Crystal record: HfTi3Al2C2 (P3m1)

HfTi3Al2C2 was derived from HfZr3Al2C2 (P3m1; itself made from TiNb3Al2C2 by substitution) by replacing Zr by Ti.

Method
We optimised the atoms and lattice with plane-wave PBEsol, keeping the symmetry. For comparison we relaxed it with the machine-learned potential PET-OMat-S.

Computing times, on virtual CPUs of a shared Intel Xeon (Granite Rapids) server
Method | k-points | One run
PBEsol | 13×13×3 | 65 s on 1 CPU
r2SCAN | 13×13×3 | 62 s on 1 CPU
PET-OMat-S | n/a | under 1 s on 1 CPU
One run is the wall time to compute the 8-atom cell from scratch, at fixed geometry with those k-points, plus any analysis of its bands, orbitals and charges, which differs between methods.

The formation energy's elemental references include diamond-cubic C. The resistivity is only the part that phonons cause in a perfect, ordered crystal, by the Boltzmann equation with harmonic phonons and no thermal expansion. In tests, half of 39 compounds measured 1.2 to 2 times PBEsol's, in part from their defects. A third measured more, carbides often several times as much, and a few somewhat less. Spin-orbit coupling is left out, and can matter with Hf: in tests with Ta, W, Re, Ir and Pt, leaving it out put the resistivity 4 to 36% low. The mean over directions is the inverse of the mean conductivity, and is near a polycrystal's value.

Structure
Trigonal, P3m1 (No. 156), with a = 3.096 Å, c = 13.802 Å
C 1c (2/3, 1/3, 0.5095), 1c (2/3, 1/3, 0.9976)
Al 1b (1/3, 2/3, 0.7529), 1a (0, 0, 0.2416)
Ti 1a (0, 0, 0.5889), 1a (0, 0, 0.9163), 1b (1/3, 2/3, 0.0785)
Hf 1b (1/3, 2/3, 0.4148)

Properties
Formation energy (eV/atom): PBEsol gives −0.735, PET-OMat-S gives −0.712
Volume per atom (Å³): PBEsol gives 14.32, PET-OMat-S gives 14.71
Resistivity from phonons at 300 K (mean over directions), in μΩ cm: PBEsol gives 12.8
Bulk modulus (GPa): PBEsol gives 143, PET-OMat-S gives 133

It has no band gap in PBEsol, and the states at the Fermi level are mainly Ti d.

Stability
At 0 K, PBEsol finds no imaginary vibration in a supercell of 144 atoms.